Relaxed structures: Gd2O3

A uniaxial stress strained Gd2O3 along [0001]. Positive strain is tensile. The atoms and the rest of the lattice relaxed, so that the only stress is the imposed one.

Gd2O3 (P-3m1), +0.8% uniaxial strain along [0001], spin-polarized, relaxed in PBE (VASP):
{"group": "P-3m1", "cell": {"a": 3.736, "c": 6.008}, "sites": [["Gd", "2d", "1/3", "2/3", 0.249], ["O", "1a", 0, 0, 0], ["O", "2d", "1/3", "2/3", 0.6447]]}

Gd2O3 (P-3m1), +1.6% uniaxial strain along [0001], spin-polarized, relaxed in PBE (VASP):
{"group": "P-3m1", "cell": {"a": 3.729, "c": 6.056}, "sites": [["Gd", "2d", "1/3", "2/3", 0.2492], ["O", "1a", 0, 0, 0], ["O", "2d", "1/3", "2/3", 0.6442]]}

Gd2O3 (P-3m1), +2.4% uniaxial strain along [0001], spin-polarized, relaxed in PBE (VASP):
{"group": "P-3m1", "cell": {"a": 3.722, "c": 6.104}, "sites": [["Gd", "2d", "1/3", "2/3", 0.2494], ["O", "1a", 0, 0, 0], ["O", "2d", "1/3", "2/3", 0.6438]]}

Gd2O3 (P-3m1), +2.4% uniaxial strain along [0001], other dimensions held, spin-polarized, relaxed in PBE (VASP):
{"group": "P-3m1", "cell": {"a": 3.744, "c": 6.104}, "sites": [["Gd", "2d", "1/3", "2/3", 0.2501], ["O", "1a", 0, 0, 0], ["O", "2d", "1/3", "2/3", 0.6441]]}
